Computed properties of BaCaSi4 (Pmmm)

This crystal was modelled from BaCaAl4 (P2/m; itself made from BaSi2 by substitution) by replacing Al by Si.

Method
The geometry is from PBE (420 eV cutoff) under symmetry constraints.

Computing times, on virtual CPUs of a shared Intel Xeon (Granite Rapids) server
Method | k-points | One run
PBE | 8×8×5 | 22 s on 1 CPU
One run is the wall time to compute the 6-atom cell from scratch, at fixed geometry with those k-points, plus any analysis of its bands, orbitals and charges, which differs between methods.

A machine-learned potential finds that this structure, once disturbed, distorts and gains at least 37 meV per atom. The density of states is a broadened average over interpolated bands, and can be 20% or more from the value at the Fermi level itself.

Structure
Orthorhombic, Pmmm (No. 47), with a = 4.180 Å, b = 4.702 Å, c = 7.080 Å
Si 2t (1/2, 1/2, 0.164), 2r (0, 1/2, 0.326)
Ca 1a (0, 0, 0)
Ba 1d (1/2, 0, 1/2)

Properties
Method | Formation energy (eV/atom) | Volume per atom (Å³) | Density of states at E_F (states/eV per atom)
PBE | −0.297 | 23.19 | 0.53

It has no band gap in PBE. The machine-learned potential MACE-MPA-0 has no result, as it relaxes the crystal to another structure.